Relaxed structures from a DFT study of interstitial Si in As2Se3 (C2/m)

They can include metastable forms and reference structures, such as a clean host or a free molecule. Learned potentials proposed many of the starting structures, and made any amorphous part.

A periodic cell (As40Se60Si, charge +3, atomic moments summing to 0.6 μB), relaxed in r2SCAN+rVV10:
101
Lattice="-13.6814 0 -0.0324 -6.0329 9.333 -9.487 -6.0329 -9.333 -9.487" pbc="T T T"
Se -13.876 -0.013 -18.667
As -16.255 -0.02 -17.652
Se -11.853 -1.864 -16.281
Se -18.654 0.001 -16.254
Se -11.812 1.806 -16.202
Se -22.272 -0.022 -15.853
Se -15.437 -1.868 -15.801
Se -15.412 1.856 -15.764
As -10.836 -3.661 -14.892
As -17.675 -1.867 -14.863
As -10.835 -0.07 -14.891
As -17.659 1.842 -14.839
As -10.696 3.477 -14.789
As -14.212 -3.823 -13.714
As -14.221 0.097 -13.725
As -14.117 3.78 -13.659
As -21.014 -1.868 -13.646
As -20.92 1.873 -13.627
Se -9.545 -5.604 -12.706
Se -16.386 -3.76 -12.715
Se -16.389 0.027 -12.716
Se -9.542 1.868 -12.701
Se -16.366 3.758 -12.71
Se -9.507 5.594 -12.712
Se -9.553 -1.868 -12.632
Se -13.146 -5.643 -12.31
Se -20 -3.745 -12.266
Se -19.998 0.006 -12.261
Se -13.149 1.91 -12.317
Se -19.952 3.724 -12.252
Se -13.107 5.621 -12.26
Se -13.246 -1.868 -12.167
As -15.592 -5.663 -10.886
As -8.825 -3.873 -10.904
As -8.821 0.134 -10.902
As -15.592 1.931 -10.891
As -15.553 5.637 -10.856
As -15.332 -1.867 -10.848
As -8.726 7.466 -10.81
As -8.686 -7.506 -10.711
As -8.685 3.772 -10.714
Se -17.901 5.616 -9.884
Se -11.07 -7.487 -9.791
Se -17.895 -5.612 -9.83
Se -11.116 -3.791 -9.811
Se -18.105 -1.874 -9.76
Se -11.115 0.055 -9.812
Se -17.894 1.877 -9.831
Se -11.069 3.755 -9.797
Se -11.069 7.468 -9.798
Se -7.97 -1.87 -9.259
Se -14.695 -7.479 -9.233
Se -7.868 -5.629 -9.193
Se -14.672 -3.749 -9.212
Se -14.668 0.022 -9.214
Se -7.868 1.895 -9.192
Se -14.7 3.749 -9.235
Se -7.844 5.612 -9.18
Se -14.691 7.467 -9.207
As -17.024 -7.538 -8.28
As -17.029 3.812 -8.282
As -10.245 -5.61 -8.2
As -16.949 -3.844 -8.166
As -16.947 0.12 -8.165
As -10.246 1.883 -8.201
As -10.222 5.619 -8.167
As -17.019 7.47 -8.232
As -10.352 -1.861 -8.073
Si -6.011 -1.869 -8.102
Se -12.634 -5.63 -6.764
Se -12.655 -1.864 -6.798
Se -12.639 1.9 -6.768
Se -12.623 5.602 -6.766
Se -5.787 3.8 -6.716
Se -5.849 -3.643 -6.628
Se -5.847 -0.097 -6.63
Se -16.203 -5.652 -6.388
Se -16.205 1.919 -6.393
Se -16.24 5.621 -6.365
Se -9.452 -3.714 -6.34
Se -16.151 -1.869 -6.295
Se -9.455 -0.015 -6.342
Se -9.383 3.743 -6.284
As -11.671 -3.767 -5.378
As -11.676 0.04 -5.383
As -11.627 3.76 -5.354
As -4.669 2.128 -5.306
As -4.56 -1.867 -5.091
As -14.896 -3.728 -4.16
As -8.077 -1.865 -4.152
As -14.898 -0.007 -4.161
As -8.08 1.823 -4.169
As -14.889 3.723 -4.143
Se -10.32 -1.864 -3.21
Se -3.476 0.005 -3.227
Se -10.331 1.844 -3.221
Se -13.921 -1.867 -2.783
Se -7.072 -0.019 -2.771
Se -13.921 1.874 -2.765
As -9.518 -0.034 -1.366
Se -11.867 -0.012 -0.395

A periodic cell (As20Se30Si, charge +4), relaxed in r2SCAN+rVV10:
51
Lattice="-0.8078 0 9.4708 6.8407 -9.333 0.0162 6.8407 9.333 0.0162" pbc="T T T"
Se 5.088 -1.866 0.247
Se 5.028 -5.569 0.31
Se 5.025 1.838 0.316
Se 11.95 0.028 0.538
Se 5.109 5.572 0.524
As 9.478 -3.791 1.221
As 2.752 -1.865 1.208
As 9.48 0.059 1.22
As 2.75 1.863 1.36
As 9.593 3.739 1.371
Si 11.991 -1.866 1.785
Se 6.967 -3.693 2.534
Se 6.969 -0.04 2.536
Se 7.026 -7.372 2.719
Se 7.032 3.637 2.722
Se 7.19 7.465 2.816
Se 10.2 1.791 3.244
Se 3.354 3.804 3.224
Se 3.391 -3.822 3.312
Se 3.386 0.087 3.307
Se 10.33 -1.871 3.412
As 7.717 -1.867 3.873
As 7.948 -5.503 4.022
As 7.953 1.767 4.024
As 1.183 0.24 4.148
As 8.031 5.353 4.171
As 4.861 -5.611 5.386
As 4.789 -1.865 5.392
As 11.785 0.005 5.443
As 4.871 1.879 5.395
As 4.949 5.592 5.43
Se 2.566 -1.864 6.314
Se 2.58 1.94 6.327
Se 9.414 3.66 6.343
Se 9.515 -3.698 6.358
Se 9.513 -0.036 6.359
Se 5.771 -3.745 6.75
Se 5.841 -7.417 6.802
Se 5.773 0.01 6.757
Se 5.847 3.684 6.809
Se 5.893 7.466 6.76
As 10.124 -1.867 7.974
As 3.334 3.563 8.048
As 10.18 2.036 8.061
As 3.381 -3.689 8.155
As 3.38 -0.043 8.158
Se 7.872 -1.868 9.033
Se 7.906 -5.578 9.169
Se 1.022 -0.042 9.229
Se 7.907 1.845 9.169
Se 7.864 5.633 9.245

A periodic cell (As40Se60Si, charge +4), relaxed in r2SCAN+rVV10:
101
Lattice="-13.6814 0 -0.0324 -6.0329 9.333 -9.487 -6.0329 -9.333 -9.487" pbc="T T T"
Se -13.881 0.015 -18.674
As -16.218 -0.023 -17.717
Se -18.715 -0.031 -16.353
Se -11.82 -1.866 -16.256
Se -11.845 1.87 -16.22
Se -15.469 -1.872 -15.87
Se -22.29 0.003 -15.858
Se -15.462 1.827 -15.836
As -17.729 -1.863 -14.973
As -17.714 1.767 -14.955
As -10.826 -3.724 -14.843
As -10.834 0 -14.846
As -10.865 3.72 -14.841
As -14.069 -3.743 -13.651
As -20.934 -1.87 -13.648
As -14.06 -0.01 -13.648
As -20.946 1.891 -13.642
As -14.098 3.739 -13.632
Se -9.494 -1.869 -12.755
Se -9.521 -5.619 -12.719
Se -16.32 -3.699 -12.679
Se -16.315 -0.036 -12.683
Se -9.526 1.89 -12.726
Se -9.478 5.619 -12.654
Se -16.359 3.676 -12.628
Se -13.11 -5.625 -12.271
Se -19.978 -3.754 -12.258
Se -13.076 -1.877 -12.306
Se -19.986 0.022 -12.257
Se -13.116 1.881 -12.258
Se -13.122 5.592 -12.261
Se -19.954 3.703 -12.203
As -15.719 -1.87 -11.062
As -15.6 -5.806 -10.885
As -8.699 -3.779 -10.872
As -8.699 0.039 -10.875
As -15.605 2.063 -10.895
As -8.726 -7.516 -10.827
As -8.737 3.777 -10.835
As -15.575 5.682 -10.775
As -8.712 7.462 -10.811
Se -17.926 -1.874 -9.943
Se -11.063 7.468 -9.869
Se -11.066 -7.445 -9.835
Se -17.898 -5.583 -9.839
Se -11.058 -3.699 -9.808
Se -11.066 -0.047 -9.81
Se -17.907 1.843 -9.836
Se -11.079 3.71 -9.837
Se -17.928 5.607 -9.824
Se -7.807 -1.859 -9.305
Se -14.712 -7.494 -9.189
Se -7.858 -5.571 -9.206
Se -7.866 1.85 -9.215
Se -14.711 3.76 -9.189
Se -7.852 5.585 -9.191
Se -14.698 7.468 -9.191
Se -14.634 -3.761 -8.991
Se -14.638 0.031 -8.985
As -10.101 -1.863 -8.365
As -17.131 -3.815 -8.262
As -17.121 0.097 -8.252
As -10.172 -5.645 -8.228
As -10.183 1.919 -8.23
As -10.191 5.625 -8.235
As -17.12 7.466 -8.184
As -17.036 -7.528 -8.14
As -17.036 3.801 -8.146
Si -14.568 -1.869 -7.754
Se -5.869 -3.716 -6.86
Se -5.878 0.007 -6.855
Se -12.686 5.634 -6.864
Se -12.675 -5.702 -6.765
Se -12.681 1.965 -6.756
Se -12.54 -1.877 -6.712
Se -5.813 3.737 -6.728
Se -16.319 -5.58 -6.355
Se -16.316 1.845 -6.355
Se -9.433 3.767 -6.358
Se -16.253 5.591 -6.375
Se -9.472 -3.802 -6.201
Se -9.476 0.068 -6.21
Se -16.23 -1.866 -6.146
As -5.136 -1.853 -5.516
As -11.683 3.838 -5.469
As -4.832 1.895 -5.353
As -11.645 -3.964 -5.331
As -11.643 0.232 -5.326
As -14.909 3.705 -4.151
As -14.87 -3.747 -4.092
As -8.121 -1.87 -4.126
As -14.866 0.005 -4.091
As -8.064 1.844 -4.15
Se -3.436 -0.002 -3.161
Se -10.354 -1.87 -3.144
Se -10.322 1.929 -3.145
Se -7.088 0.001 -2.777
Se -13.892 -1.871 -2.736
Se -13.907 1.894 -2.725
As -9.55 -0.093 -1.29
Se -11.897 -0.017 -0.335

A periodic cell (As20Se30Si, charge +4), relaxed in r2SCAN+rVV10:
51
Lattice="-0.8078 0 9.4708 6.8407 -9.333 0.0162 6.8407 9.333 0.0162" pbc="T T T"
Si 6.837 -3.733 0.044
Se 5.142 -5.491 0.237
Se 5.144 -1.972 0.239
Se 11.865 0.026 0.33
Se 5.019 1.841 0.315
Se 5.045 5.599 0.349
As 2.673 -1.949 1.324
As 9.513 3.817 1.341
As 9.547 0.161 1.388
As 2.705 1.707 1.374
As 9.658 -3.733 1.466
Se 7.026 -3.733 2.611
Se 7.044 0.075 2.643
Se 7.138 3.758 2.61
Se 7.138 7.441 2.613
Se 7.044 -7.543 2.65
Se 3.441 -3.736 3.146
Se 3.42 -0.002 3.164
Se 10.257 1.867 3.183
Se 10.216 -1.863 3.278
Se 3.382 3.726 3.267
As 7.965 -5.675 3.992
As 7.959 -1.791 3.99
As 1.154 -0.027 4.021
As 7.989 1.892 4.033
As 8.067 5.6 4.065
As 4.784 5.598 5.424
As 4.921 -5.666 5.522
As 4.92 -1.8 5.518
As 11.726 -0.017 5.48
As 4.881 1.884 5.463
Se 2.659 -1.866 6.228
Se 9.5 3.73 6.247
Se 9.462 0.007 6.342
Se 2.616 1.86 6.324
Se 9.422 -3.731 6.361
Se 5.839 -7.54 6.856
Se 5.848 -3.732 6.911
Se 5.836 0.073 6.856
Se 5.72 3.758 6.889
Se 5.723 7.441 6.89
As 3.223 -3.736 8.028
As 3.332 0.16 8.114
As 10.17 1.707 8.13
As 10.215 -1.943 8.178
As 3.363 3.813 8.159
Se 7.835 5.598 9.15
Se 1.02 0.028 9.172
Se 7.859 1.838 9.186
Se 7.724 -5.493 9.279
Se 7.73 -1.979 9.286

A periodic cell (As40Se60Si, charge +4), relaxed in r2SCAN+rVV10:
101
Lattice="-13.6814 0 -0.0324 -6.0329 9.333 -9.487 -6.0329 -9.333 -9.487" pbc="T T T"
Se -13.878 0.026 -18.652
As -16.226 -0.016 -17.662
Se -11.88 -1.861 -16.255
Se -11.82 1.83 -16.27
Se -18.651 -0.007 -16.237
Se -22.293 0.002 -15.875
Se -15.432 -1.882 -15.761
Se -15.404 1.859 -15.775
As -10.811 3.694 -14.951
As -10.864 -3.723 -14.902
As -17.69 -1.872 -14.878
As -10.869 -0.027 -14.896
As -17.621 1.816 -14.836
As -14.165 -3.729 -13.67
As -14.154 0.066 -13.649
As -20.905 1.904 -13.587
As -14.083 3.754 -13.604
As -20.962 -1.818 -13.532
Se -9.507 -5.609 -12.661
Se -16.343 -3.727 -12.668
Se -9.516 -1.842 -12.659
Se -16.371 0.024 -12.708
Se -16.341 3.764 -12.721
Se -9.482 1.876 -12.61
Se -9.463 5.607 -12.605
Se -13.22 -5.616 -12.18
Se -13.231 -1.84 -12.186
Se -19.954 0.048 -12.214
Se -13.122 1.889 -12.247
Se -19.894 3.739 -12.228
Se -13.102 5.61 -12.201
Se -19.936 -3.726 -12.128
As -15.498 -5.585 -10.889
As -8.897 -3.738 -10.856
As -15.496 -1.866 -10.896
As -15.542 5.613 -10.878
As -8.768 -7.613 -10.83
As -8.765 0.139 -10.837
As -15.548 1.898 -10.821
As -8.698 3.79 -10.743
As -8.695 7.407 -10.735
Se -17.911 5.61 -9.877
Se -11.077 -7.506 -9.769
Se -18.015 -5.493 -9.756
Se -11.109 -3.74 -9.754
Se -18.017 -1.969 -9.751
Se -11.077 0.036 -9.782
Se -17.897 1.854 -9.831
Se -11.037 3.75 -9.792
Se -11.034 7.455 -9.785
Si -6.03 -3.726 -9.474
Se -14.663 -7.487 -9.215
Se -7.724 -5.485 -9.239
Se -14.631 -3.713 -9.242
Se -7.728 -1.959 -9.238
Se -14.663 0.053 -9.227
Se -7.853 1.851 -9.163
Se -14.707 3.758 -9.21
Se -14.705 7.463 -9.204
Se -7.83 5.601 -9.121
As -17.045 3.805 -8.261
As -17.042 7.422 -8.255
As -16.977 -7.591 -8.16
As -16.973 0.16 -8.166
As -10.197 1.887 -8.182
As -10.242 -5.585 -8.1
As -16.842 -3.718 -8.141
As -10.24 -1.869 -8.108
As -10.201 5.601 -8.12
Se -5.806 -3.726 -6.864
Se -12.513 -5.611 -6.811
Se -12.524 -1.836 -6.817
Se -5.786 0.06 -6.786
Se -12.634 1.887 -6.755
Se -5.849 3.744 -6.767
Se -12.638 5.604 -6.794
Se -16.256 1.879 -6.392
Se -16.278 5.604 -6.39
Se -16.225 -5.613 -6.336
Se -9.4 -3.726 -6.329
Se -16.236 -1.845 -6.332
Se -9.38 0.017 -6.297
Se -9.407 3.744 -6.28
As -4.791 -1.804 -5.466
As -11.604 0.062 -5.365
As -4.832 1.918 -5.411
As -11.662 3.747 -5.395
As -11.582 -3.722 -5.331
As -14.877 -3.731 -4.093
As -8.045 -1.866 -4.113
As -14.873 -0.038 -4.096
As -8.105 1.818 -4.145
As -14.917 3.683 -4.037
Se -10.3 -1.863 -3.227
Se -10.327 1.863 -3.211
Se -3.45 0.003 -3.116
Se -7.073 -0.007 -2.755
Se -13.858 -1.866 -2.74
Se -13.92 1.819 -2.719
As -9.511 -0.008 -1.328
Se -11.855 0.028 -0.347

A periodic cell (As20Se30Si, charge +4), relaxed in r2SCAN+rVV10:
51
Lattice="-0.8078 0 9.4708 6.8407 -9.333 0.0162 6.8407 9.333 0.0162" pbc="T T T"
Se 5.005 -1.867 0.223
Se 5.093 -5.529 0.251
Se 5.093 1.797 0.253
Se 11.867 0.011 0.404
Se 5.025 5.591 0.391
As 9.581 -4.144 1.216
As 9.588 0.413 1.213
As 2.629 -1.865 1.261
As 2.673 1.7 1.298
As 9.515 3.901 1.31
Si 8.016 -1.862 2.103
Se 7.114 -7.514 2.616
Se 6.846 -3.81 2.595
Se 6.837 0.071 2.611
Se 7.112 3.78 2.613
Se 7.052 7.465 2.67
Se 10.247 1.88 3.135
Se 3.405 3.718 3.123
Se 3.427 -3.738 3.247
Se 3.425 0.002 3.245
Se 9.985 -1.868 3.302
As 8.001 -5.613 3.991
As 1.157 -0.025 4.041
As 8.001 1.881 3.988
As 7.998 5.622 4.055
As 8.469 -1.868 5.181
As 4.87 -5.556 5.33
As 4.806 -1.866 5.298
As 4.87 1.829 5.334
As 11.725 -0.04 5.511
As 4.885 5.638 5.498
Se 2.637 1.911 6.24
Se 9.39 -3.792 6.298
Se 2.592 -1.866 6.266
Se 9.39 0.06 6.299
Se 9.478 3.689 6.255
Se 5.835 -7.489 6.727
Se 5.773 -3.716 6.723
Se 5.773 -0.015 6.723
Se 5.839 3.754 6.728
Se 5.753 7.467 6.975
As 3.37 -3.654 8.088
As 3.371 -0.076 8.088
As 3.444 3.461 8.142
As 10.284 2.14 8.154
As 10.233 -1.87 8.485
Se 7.894 -5.798 9.09
Se 7.895 2.064 9.09
Se 0.997 -0.059 9.152
Se 7.838 5.659 9.164
Se 7.646 -1.876 9.278

A periodic cell (As40Se60Si, charge +4), relaxed in r2SCAN+rVV10:
101
Lattice="-13.6814 0 -0.0324 -6.0329 9.333 -9.487 -6.0329 -9.333 -9.487" pbc="T T T"
Se -13.874 0.002 -18.508
As -16.29 0.02 -17.521
Se -11.798 -1.865 -16.199
Se -11.797 1.847 -16.235
Se -18.646 0.008 -16.144
Se -22.239 0.001 -15.79
Se -15.437 -1.868 -15.708
Se -15.428 1.892 -15.737
As -10.788 3.717 -14.922
As -10.807 -3.742 -14.835
As -10.811 0.008 -14.836
As -17.652 1.874 -14.768
As -17.654 -1.87 -14.731
As -14.189 -3.764 -13.669
As -14.191 0.034 -13.671
As -20.969 -1.865 -13.59
As -20.953 1.868 -13.585
As -14.051 3.791 -13.648
Se -9.516 -5.652 -12.66
Se -16.39 -3.787 -12.701
Se -16.39 0.055 -12.702
Se -9.511 1.919 -12.651
Se -16.298 3.786 -12.683
Se -9.533 -1.865 -12.624
Se -9.452 5.566 -12.633
Se -13.112 -5.642 -12.299
Se -13.114 1.91 -12.303
Se -19.983 -3.747 -12.21
Se -13.266 -1.866 -12.161
Se -19.983 0.013 -12.208
Se -19.909 3.765 -12.206
Se -13.067 5.626 -12.232
As -15.506 -5.765 -10.957
As -15.507 2.036 -10.957
As -8.791 -3.742 -10.805
As -15.471 -1.868 -10.767
As -8.791 0.008 -10.806
As -15.488 5.679 -10.804
As -8.712 -7.406 -10.563
As -8.713 3.667 -10.567
As -8.671 7.467 -10.496
Se -17.862 -5.739 -9.913
Se -17.862 2.006 -9.913
Se -11.121 -3.759 -9.791
Se -11.12 0.018 -9.792
Se -17.853 5.657 -9.823
Se -11.071 -7.476 -9.71
Se -18.125 -1.871 -9.684
Se -11.07 3.744 -9.712
Se -11.046 7.468 -9.681
Se -14.639 -7.509 -9.206
Se -14.668 -3.757 -9.226
Se -7.943 -1.868 -9.18
Se -14.666 0.022 -9.228
Se -14.639 3.78 -9.207
Se -7.859 -5.601 -9.132
Se -7.857 1.869 -9.129
Se -14.64 7.468 -9.144
Se -7.842 5.602 -9.018
As -16.923 -4.097 -8.349
As -16.919 0.366 -8.347
As -16.975 -7.598 -8.22
As -10.266 -1.87 -8.187
As -16.975 3.868 -8.223
As -17.012 7.469 -8.165
As -10.273 -5.553 -8.106
As -10.269 1.819 -8.107
As -10.253 5.578 -8.037
Si -4.839 -1.864 -7.372
Se -12.635 -5.598 -6.752
Se -6.003 -3.784 -6.796
Se -12.741 -1.866 -6.757
Se -6.003 0.052 -6.791
Se -12.639 1.866 -6.756
Se -5.761 3.755 -6.75
Se -12.617 5.59 -6.656
Se -16.21 -5.614 -6.404
Se -16.21 1.88 -6.404
Se -9.471 -3.698 -6.306
Se -9.472 -0.037 -6.309
Se -9.398 3.706 -6.255
Se -16.205 5.603 -6.304
Se -16.513 -1.866 -6.233
As -11.718 -3.7 -5.399
As -11.722 -0.031 -5.402
As -4.753 1.887 -5.432
As -11.624 3.723 -5.286
As -4.366 -1.867 -4.309
As -8.015 1.811 -4.161
As -8.03 -1.865 -4.139
As -14.923 3.736 -4.101
As -14.762 -3.702 -4.022
As -14.762 -0.032 -4.024
Se -10.263 -1.865 -3.192
Se -10.261 1.817 -3.196
Se -3.42 0.036 -3.149
Se -7.031 -0.024 -2.744
Se -13.882 1.835 -2.723
Se -13.831 -1.867 -2.617
As -9.455 -0.073 -1.318
Se -11.82 -0.055 -0.337

A periodic cell (As20Se30Si), relaxed in r2SCAN+rVV10:
51
Lattice="-0.8078 0 9.4708 6.8407 -9.333 0.0162 6.8407 9.333 0.0162" pbc="T T T"
Se 4.9 -1.822 0.194
Se 11.852 0.087 0.285
Se 4.943 1.819 0.273
Se 5.089 5.544 0.26
Se 4.803 -5.517 0.48
As 9.625 -3.533 1.323
As 2.61 -2.127 1.332
As 2.711 2.03 1.431
As 9.527 0.148 1.469
As 9.4 3.529 1.479
Se 7.062 7.326 2.645
Se 7.168 -3.581 2.722
Se 7.027 -0.069 2.74
Se 7.086 -7.412 2.783
Se 6.836 3.662 2.818
Se 3.337 -3.773 3.119
Se 3.523 -0.003 3.079
Se 10.245 1.863 3.106
Se 10.432 -1.777 3.2
Se 3.455 3.709 3.187
As 1.331 0.01 4.005
As 8.047 -5.554 4.125
As 8.191 -1.845 4.123
As 7.893 5.542 4.096
As 7.414 1.795 4.289
As 5.078 1.773 5.241
As 4.741 -1.769 5.251
As 4.798 -5.528 5.411
As 4.889 5.435 5.384
As 12.349 -0.359 5.522
Se 2.044 1.745 6.135
Se 9.474 -3.747 6.207
Se 2.516 -1.882 6.17
Se 10.026 0.115 6.204
Se 9.383 3.771 6.185
Se 5.773 -3.578 6.55
Se 5.786 -0.058 6.72
Se 5.834 3.594 6.733
Se 6.021 7.052 6.845
Si 0.104 0.937 6.988
Se 5.748 -6.531 7.478
As 3.215 -3.765 8.138
As 10.217 -1.733 8.118
As 3.195 -0.031 8.125
As 10.121 1.926 8.275
As 3.318 3.777 8.254
Se 7.949 -1.877 9.041
Se 0.761 0.059 9.026
Se 7.804 5.574 9.126
Se 7.745 1.808 9.232
Se 7.916 -5.466 9.35

A periodic cell (As20Se30Si, charge +4), relaxed in HSE06:
51
Lattice="-0.8078 0 9.4708 6.8407 -9.333 0.0162 6.8407 9.333 0.0162" pbc="T T T"
Se 4.998 -5.66 0.238
Se 4.933 -1.865 0.197
Se 4.996 1.928 0.232
Se 11.826 0.007 0.275
Se 4.985 5.595 0.26
As 2.67 1.835 1.228
As 9.511 3.767 1.249
As 9.544 -3.805 1.425
As 2.59 -1.865 1.445
Si 6.866 -1.869 1.431
As 9.543 0.074 1.427
Se 7.135 7.467 2.615
Se 7.062 -3.639 2.831
Se 7.062 -0.097 2.827
Se 7.199 -7.531 2.868
Se 7.2 3.797 2.869
Se 3.498 -3.676 3.16
Se 10.359 -1.867 3.19
Se 3.499 -0.055 3.162
Se 10.402 1.883 3.218
Se 3.562 3.713 3.201
As 1.277 -0.088 4.065
As 8.116 5.689 4.08
As 8.258 -1.869 4.302
As 8.361 -5.95 4.372
As 8.362 2.218 4.377
As 4.816 -5.575 5.321
As 4.7 -1.867 5.336
As 11.575 0.073 5.344
As 4.814 1.842 5.32
As 4.734 5.529 5.326
Se 2.499 1.825 6.131
Se 9.341 3.778 6.144
Se 9.385 -3.739 6.225
Se 9.386 0.007 6.228
Se 2.547 -1.868 6.406
Se 5.708 -7.415 6.693
Se 5.716 -3.75 6.678
Se 5.714 0.017 6.677
Se 5.707 3.683 6.69
Se 5.603 7.465 6.832
As 3.321 -3.826 8.099
As 10.346 -1.867 8.099
As 3.313 0.092 8.086
As 10.16 1.827 8.233
As 3.321 3.771 8.216
Se 1.051 0.019 9.166
Se 7.894 5.579 9.187
Se 7.854 -5.606 9.256
Se 7.674 -1.872 9.308
Se 7.853 1.871 9.259

A periodic cell (As20Se30Si, charge +3, net moment 1 μB), relaxed in HSE06:
51
Lattice="-0.8078 0 9.4708 6.8407 -9.333 0.0162 6.8407 9.333 0.0162" pbc="T T T"
Se 5.014 -5.616 0.221
Se 5 -1.866 0.166
Se 5.015 1.886 0.219
Se 11.831 -0.014 0.301
Se 4.99 5.616 0.285
As 2.698 1.802 1.238
As 9.539 3.799 1.256
As 9.575 -3.821 1.423
As 2.659 -1.865 1.368
As 9.575 0.092 1.423
Si 6.849 -1.867 1.489
Se 7.149 7.467 2.605
Se 7.17 -7.518 2.739
Se 7.168 3.785 2.737
Se 7.081 -3.635 2.935
Se 7.08 -0.099 2.933
Se 3.468 -3.709 3.182
Se 10.394 -1.866 3.231
Se 3.47 -0.025 3.182
Se 10.374 1.895 3.218
Se 3.535 3.703 3.203
As 1.237 -0.056 4.025
As 8.075 5.655 4.04
As 8.243 -5.871 4.208
As 8.24 2.138 4.204
As 8.318 -1.868 4.379
As 4.721 -1.867 5.344
As 4.788 -5.582 5.37
As 11.591 0.072 5.373
As 4.788 1.848 5.368
As 4.75 5.527 5.354
Se 9.394 -3.763 6.237
Se 9.395 0.031 6.24
Se 2.514 1.851 6.242
Se 2.531 -1.867 6.304
Se 9.355 3.748 6.26
Se 5.742 -7.429 6.706
Se 5.715 -3.736 6.704
Se 5.715 0.002 6.704
Se 5.742 3.697 6.704
Se 5.594 7.466 6.873
As 3.286 -3.85 8.01
As 3.286 0.114 8.007
As 10.326 -1.866 8.112
As 10.181 1.881 8.232
As 3.341 3.718 8.216
Se 7.881 -5.608 9.242
Se 1.033 0.003 9.173
Se 7.88 1.873 9.242
Se 7.873 5.595 9.19
Se 7.678 -1.871 9.386

A periodic cell (As20Se30Si, charge +2), relaxed in HSE06:
51
Lattice="-0.8078 0 9.4708 6.8407 -9.333 0.0162 6.8407 9.333 0.0162" pbc="T T T"
Se 11.826 -0.027 0.196
Se 5.033 -5.55 0.27
Se 5.053 -1.844 0.272
Se 5.039 1.875 0.264
Se 4.982 5.54 0.28
As 2.71 -1.887 1.344
As 9.506 -3.726 1.4
As 9.518 0.001 1.354
As 2.652 1.879 1.388
As 9.541 3.734 1.386
Se 7.105 -7.381 2.59
Se 7.092 7.35 2.556
Se 7.224 0.018 2.716
Se 7.176 3.71 2.7
Se 7.159 -3.695 2.776
Se 3.863 0.006 3.103
Se 3.473 -3.737 3.174
Se 10.36 -1.876 3.2
Se 10.367 1.881 3.231
Se 3.469 3.742 3.159
As 0.136 -0.017 3.979
As 8.148 -1.854 4.123
As 8.134 1.869 4.094
As 8.098 5.567 4.066
As 8.141 -5.516 4.151
Si 2.356 -0.008 4.726
As 4.735 -5.618 5.365
As 5.004 -1.879 5.388
As 11.348 -0.007 5.425
As 4.993 1.89 5.39
As 4.718 5.6 5.354
Se 2.632 -1.85 6.07
Se 2.614 1.842 6.064
Se 9.319 -3.76 6.177
Se 9.37 3.758 6.269
Se 9.157 0.013 6.484
Se 5.682 -7.517 6.648
Se 5.649 7.483 6.664
Se 5.769 -3.738 6.76
Se 5.816 0.011 6.765
Se 5.734 3.754 6.769
As 10.051 -1.807 8.173
As 10.076 1.827 8.157
As 3.381 -3.818 8.278
As 3.366 0.005 8.327
As 3.334 3.774 8.322
Se 1.04 -0.013 9.231
Se 7.848 -5.623 9.311
Se 7.814 -1.847 9.286
Se 7.845 1.877 9.264
Se 7.897 5.602 9.286

A periodic cell (As20Se30Si, charge +1, net moment 1 μB), relaxed in HSE06:
51
Lattice="-0.8078 0 9.4708 6.8407 -9.333 0.0162 6.8407 9.333 0.0162" pbc="T T T"
Se 5.074 -5.475 0.271
Se 4.969 -1.83 0.322
Se 11.937 0 0.285
Se 4.965 1.834 0.329
Se 5.07 5.481 0.276
As 9.665 0.002 1.304
As 9.609 -3.69 1.366
As 2.61 -1.951 1.422
As 2.609 1.956 1.424
As 9.612 3.695 1.367
Se 7.051 -7.023 2.616
Se 7.059 7.029 2.62
Se 7.193 -3.563 2.703
Se 7.221 0.002 2.695
Se 7.199 3.567 2.706
Se 3.487 -3.78 3.202
Se 3.73 0 3.155
Se 3.482 3.782 3.197
Se 10.41 -1.857 3.25
Se 10.414 1.853 3.256
As 0.012 0.001 3.621
As 8.09 -5.399 4.092
As 8.149 -1.789 4.086
As 8.152 1.79 4.089
As 8.098 5.401 4.098
Si 2.112 0.002 4.689
As 4.837 -1.855 5.344
As 4.837 1.857 5.343
As 4.77 -5.601 5.389
As 11.554 -0.004 5.367
As 4.773 5.597 5.395
Se 2.463 -1.841 6.044
Se 2.462 1.845 6.046
Se 9.417 -3.692 6.34
Se 9.416 3.689 6.337
Se 9.273 0 6.545
Se 5.773 -7.494 6.649
Se 5.703 -3.668 6.744
Se 5.69 0.002 6.716
Se 5.705 3.668 6.746
Se 5.772 7.488 6.656
As 10.184 -1.798 8.117
As 10.186 1.795 8.117
As 3.351 -3.786 8.284
As 3.349 3.787 8.29
As 3.256 0 8.397
Se 7.945 -1.849 9.234
Se 7.948 1.852 9.234
Se 7.877 -5.551 9.306
Se 0.956 -0.005 9.335
Se 7.879 5.546 9.311

A periodic cell (As20Se30Si, charge +4), relaxed in DD-RSH-CAM:
51
Lattice="-0.8078 0 9.4708 6.8407 -9.333 0.0162 6.8407 9.333 0.0162" pbc="T T T"
Se 5.013 -5.645 0.225
Se 4.946 -1.865 0.209
Se 5.011 1.913 0.222
Se 11.844 0 0.283
Se 5.003 5.601 0.268
As 2.671 1.829 1.236
As 9.514 3.773 1.257
As 9.55 -3.812 1.419
As 2.585 -1.865 1.429
Si 6.868 -1.868 1.449
As 9.55 0.08 1.421
Se 7.134 7.467 2.635
Se 7.198 -7.523 2.84
Se 7.064 -3.646 2.848
Se 7.064 -0.089 2.846
Se 7.199 3.788 2.841
Se 3.507 -3.692 3.176
Se 10.393 -1.867 3.215
Se 3.507 -0.04 3.178
Se 10.408 1.888 3.208
Se 3.567 3.709 3.191
As 1.28 -0.077 4.074
As 8.119 5.678 4.09
As 8.344 -5.923 4.34
As 8.285 -1.868 4.334
As 8.346 2.191 4.344
As 4.793 -5.576 5.323
As 4.682 -1.867 5.299
As 11.58 0.055 5.332
As 4.79 1.843 5.322
As 4.74 5.546 5.314
Se 9.381 -3.747 6.219
Se 9.381 0.015 6.222
Se 2.481 1.838 6.164
Se 9.323 3.764 6.179
Se 2.524 -1.868 6.376
Se 5.7 -7.42 6.696
Se 5.702 -3.744 6.673
Se 5.7 0.011 6.672
Se 5.699 3.687 6.694
Se 5.612 7.465 6.839
As 3.324 -3.831 8.073
As 10.35 -1.867 8.116
As 3.319 0.097 8.065
As 10.174 1.842 8.226
As 3.334 3.756 8.209
Se 1.039 0.009 9.178
Se 7.882 5.589 9.198
Se 7.85 -5.604 9.262
Se 7.666 -1.871 9.312
Se 7.85 1.869 9.265
